Relaxed structures: MgCdZnO3

Hydrostatic pressure was applied to MgCdZnO3. The atoms and the lattice relaxed at each pressure.

MgCdZnO3 (P3m1), relaxed in r2SCAN (VASP):
{"group": "P3m1", "cell": {"a": 3.317, "c": 8.348}, "sites": [["Cd", "1b", "1/3", "2/3", 0.0076], ["Mg", "1a", 0, 0, 0.6544], ["O", "1a", 0, 0, 0.8868], ["O", "1b", "1/3", "2/3", 0.2715], ["O", "1c", "2/3", "1/3", 0.5822], ["Zn", "1c", "2/3", "1/3", 0.3475]]}

MgCdZnO3 (P3m1), relaxed in WC (Quantum ESPRESSO):
{"group": "P3m1", "cell": {"a": 3.319, "c": 8.306}, "sites": [["Cd", "1b", "1/3", "2/3", 0.008], ["Mg", "1a", 0, 0, 0.654], ["O", "1a", 0, 0, 0.8896], ["O", "1b", "1/3", "2/3", 0.2713], ["O", "1c", "2/3", "1/3", 0.5812], ["Zn", "1c", "2/3", "1/3", 0.3459]]}

MgCdZnO3 (P3m1), relaxed in PBEsol+D3 (SIESTA):
{"group": "P3m1", "cell": {"a": 3.315, "c": 8.308}, "sites": [["Cd", "1b", "1/3", "2/3", 0.0085], ["Mg", "1a", 0, 0, 0.6535], ["O", "1a", 0, 0, 0.8894], ["O", "1b", "1/3", "2/3", 0.2718], ["O", "1c", "2/3", "1/3", 0.5809], ["Zn", "1c", "2/3", "1/3", 0.3459]]}

MgCdZnO3 (P3m1), at 5 GPa, relaxed in r2SCAN (VASP):
{"group": "P3m1", "cell": {"a": 3.268, "c": 8.282}, "sites": [["Cd", "1b", "1/3", "2/3", 0.0089], ["Mg", "1a", 0, 0, 0.6542], ["O", "1a", 0, 0, 0.8854], ["O", "1b", "1/3", "2/3", 0.2714], ["O", "1c", "2/3", "1/3", 0.5822], ["Zn", "1c", "2/3", "1/3", 0.348]]}

MgCdZnO3 (P3m1), at 5 GPa, relaxed in PBEsol (VASP):
{"group": "P3m1", "cell": {"a": 3.268, "c": 8.256}, "sites": [["Cd", "1b", "1/3", "2/3", 0.0093], ["Mg", "1a", 0, 0, 0.6537], ["O", "1a", 0, 0, 0.8866], ["O", "1b", "1/3", "2/3", 0.2715], ["O", "1c", "2/3", "1/3", 0.5818], ["Zn", "1c", "2/3", "1/3", 0.3471]]}

MgCdZnO3 (P3m1), at 5 GPa, relaxed in WC (Quantum ESPRESSO):
{"group": "P3m1", "cell": {"a": 3.269, "c": 8.234}, "sites": [["Cd", "1b", "1/3", "2/3", 0.0093], ["Mg", "1a", 0, 0, 0.6538], ["O", "1a", 0, 0, 0.8882], ["O", "1b", "1/3", "2/3", 0.2713], ["O", "1c", "2/3", "1/3", 0.5812], ["Zn", "1c", "2/3", "1/3", 0.3462]]}

MgCdZnO3 (P3m1), at 5 GPa, relaxed in PBEsol+D3 (SIESTA):
{"group": "P3m1", "cell": {"a": 3.262, "c": 8.251}, "sites": [["Cd", "1b", "1/3", "2/3", 0.0098], ["Mg", "1a", 0, 0, 0.6536], ["O", "1a", 0, 0, 0.8876], ["O", "1b", "1/3", "2/3", 0.2715], ["O", "1c", "2/3", "1/3", 0.5808], ["Zn", "1c", "2/3", "1/3", 0.3468]]}

MgCdZnO3 (P3m1), at 10 GPa, relaxed in r2SCAN (VASP):
{"group": "P3m1", "cell": {"a": 3.225, "c": 8.229}, "sites": [["Cd", "1b", "1/3", "2/3", 0.0101], ["Mg", "1a", 0, 0, 0.654], ["O", "1a", 0, 0, 0.8842], ["O", "1b", "1/3", "2/3", 0.2712], ["O", "1c", "2/3", "1/3", 0.582], ["Zn", "1c", "2/3", "1/3", 0.3485]]}

MgCdZnO3 (P3m1), at 10 GPa, relaxed in PBEsol (VASP):
{"group": "P3m1", "cell": {"a": 3.223, "c": 8.204}, "sites": [["Cd", "1b", "1/3", "2/3", 0.0106], ["Mg", "1a", 0, 0, 0.6536], ["O", "1a", 0, 0, 0.8852], ["O", "1b", "1/3", "2/3", 0.2713], ["O", "1c", "2/3", "1/3", 0.5816], ["Zn", "1c", "2/3", "1/3", 0.3477]]}

MgCdZnO3 (P3m1), at 10 GPa, relaxed in WC (Quantum ESPRESSO):
{"group": "P3m1", "cell": {"a": 3.225, "c": 8.18}, "sites": [["Cd", "1b", "1/3", "2/3", 0.0105], ["Mg", "1a", 0, 0, 0.6537], ["O", "1a", 0, 0, 0.8868], ["O", "1b", "1/3", "2/3", 0.2712], ["O", "1c", "2/3", "1/3", 0.581], ["Zn", "1c", "2/3", "1/3", 0.3468]]}

MgCdZnO3 (P3m1), at 10 GPa, relaxed in PBEsol+D3 (SIESTA):
{"group": "P3m1", "cell": {"a": 3.22, "c": 8.187}, "sites": [["Cd", "1b", "1/3", "2/3", 0.0108], ["Mg", "1a", 0, 0, 0.6533], ["O", "1a", 0, 0, 0.8864], ["O", "1b", "1/3", "2/3", 0.2713], ["O", "1c", "2/3", "1/3", 0.5809], ["Zn", "1c", "2/3", "1/3", 0.3472]]}

MgCdZnO3 (P3m1), at 15 GPa, relaxed in r2SCAN (VASP):
{"group": "P3m1", "cell": {"a": 3.185, "c": 8.194}, "sites": [["Cd", "1b", "1/3", "2/3", 0.0113], ["Mg", "1a", 0, 0, 0.6541], ["O", "1a", 0, 0, 0.8829], ["O", "1b", "1/3", "2/3", 0.2708], ["O", "1c", "2/3", "1/3", 0.5817], ["Zn", "1c", "2/3", "1/3", 0.3492]]}

MgCdZnO3 (P3m1), at 15 GPa, relaxed in PBEsol (VASP):
{"group": "P3m1", "cell": {"a": 3.182, "c": 8.167}, "sites": [["Cd", "1b", "1/3", "2/3", 0.0118], ["Mg", "1a", 0, 0, 0.6537], ["O", "1a", 0, 0, 0.8839], ["O", "1b", "1/3", "2/3", 0.2709], ["O", "1c", "2/3", "1/3", 0.5813], ["Zn", "1c", "2/3", "1/3", 0.3485]]}

MgCdZnO3 (P3m1), at 15 GPa, relaxed in WC (Quantum ESPRESSO):
{"group": "P3m1", "cell": {"a": 3.184, "c": 8.142}, "sites": [["Cd", "1b", "1/3", "2/3", 0.0117], ["Mg", "1a", 0, 0, 0.6538], ["O", "1a", 0, 0, 0.8855], ["O", "1b", "1/3", "2/3", 0.2708], ["O", "1c", "2/3", "1/3", 0.5808], ["Zn", "1c", "2/3", "1/3", 0.3475]]}

MgCdZnO3 (P3m1), at 15 GPa, relaxed in PBEsol+D3 (SIESTA):
{"group": "P3m1", "cell": {"a": 3.175, "c": 8.167}, "sites": [["Cd", "1b", "1/3", "2/3", 0.0121], ["Mg", "1a", 0, 0, 0.6537], ["O", "1a", 0, 0, 0.8848], ["O", "1b", "1/3", "2/3", 0.2706], ["O", "1c", "2/3", "1/3", 0.5805], ["Zn", "1c", "2/3", "1/3", 0.3482]]}
